Relaxed structures: Tl2VCl5Br

In Tl2VCl5Br, every Tl atom was replaced by K, Ag, In or Cs. Each began in the structure of Tl2VCl5Br, and the atoms and the lattice relaxed within its symmetry.

Tl2VCl5Br (I4mm), spin-polarized, unstable to distortion according to a learned potential, relaxed in r2SCAN (VASP):
{"group": "I4mm", "cell": {"a": 6.883, "c": 10.086}, "sites": [["Br", "2a", 0, 0, 0.4966], ["Cl", "2a", 0, 0, 0.0175], ["Cl", "8c", 0.2363, 0.2363, 0.2508], ["Tl", "4b", 0, 0.5, 0.4998], ["V", "2a", 0, 0, 0.2486]]}

Tl2VCl5Br (I4mm), spin-polarized, unstable to distortion according to a learned potential, relaxed in PBEsol (GPAW):
{"group": "I4mm", "cell": {"a": 6.773, "c": 9.806}, "sites": [["Br", "2a", 0, 0, 0.5004], ["Cl", "2a", 0, 0, 0.0139], ["Cl", "8c", 0.2391, 0.2391, 0.2515], ["Tl", "4b", 0, 0.5, 0.4984], ["V", "2a", 0, 0, 0.2484]]}

K2VCl5Br (I4mm), spin-polarized, relaxed in PBEsol (GPAW):
{"group": "I4mm", "cell": {"a": 6.838, "c": 9.797}, "sites": [["Br", "2a", 0, 0, 0.5009], ["Cl", "2a", 0, 0, 0.0128], ["Cl", "8c", 0.2375, 0.2375, 0.2509], ["K", "4b", 0, 0.5, 0.0001], ["V", "2a", 0, 0, 0.248]]}

Ag2VCl5Br (I4mm), spin-polarized, unstable to distortion according to a learned potential, relaxed in PBEsol (GPAW):
{"group": "I4mm", "cell": {"a": 7.163, "c": 10.103}, "sites": [["Ag", "4b", 0, 0.5, 0.3046], ["Br", "2a", 0, 0, 0.5407], ["Cl", "2a", 0, 0, 0.0869], ["Cl", "8c", 0.2365, 0.2365, 0.3058], ["V", "2a", 0, 0, 0.3058]]}

In2VCl5Br (I4mm), spin-polarized, relaxed in PBEsol (GPAW):
{"group": "I4mm", "cell": {"a": 6.677, "c": 10.055}, "sites": [["Br", "2a", 0, 0, 0.5036], ["Cl", "2a", 0, 0, 0.0291], ["Cl", "8c", 0.2431, 0.2431, 0.2638], ["In", "4b", 0, 0.5, 0.4603], ["V", "2a", 0, 0, 0.2572]]}

Cs2VCl5Br (I4mm), spin-polarized, relaxed in PBEsol (GPAW):
{"group": "I4mm", "cell": {"a": 7.258, "c": 10.032}, "sites": [["Br", "2a", 0, 0, 0.4962], ["Cl", "2a", 0, 0, 0.0192], ["Cl", "8c", 0.2248, 0.2248, 0.2504], ["Cs", "4b", 0, 0.5, 0.0001], ["V", "2a", 0, 0, 0.2486]]}

K2VCl5Br (I4mm), held on the lattice of Tl2VCl5Br, spin-polarized, relaxed in r2SCAN (VASP):
{"group": "I4mm", "cell": {"a": 6.884, "c": 10.084}, "sites": [["Br", "2a", 0, 0, 0.4967], ["Cl", "2a", 0, 0, 0.0169], ["Cl", "8c", 0.2364, 0.2364, 0.2507], ["K", "4b", 0, 0.5, 0.0005], ["V", "2a", 0, 0, 0.2483]]}

K2VCl5Br (I4mm), held on the lattice of Tl2VCl5Br, spin-polarized, relaxed in PBEsol (GPAW):
{"group": "I4mm", "cell": {"a": 6.773, "c": 9.806}, "sites": [["Br", "2a", 0, 0, 0.5006], ["Cl", "2a", 0, 0, 0.0129], ["Cl", "8c", 0.2394, 0.2394, 0.251], ["K", "4b", 0, 0.5, 0.0001], ["V", "2a", 0, 0, 0.248]]}
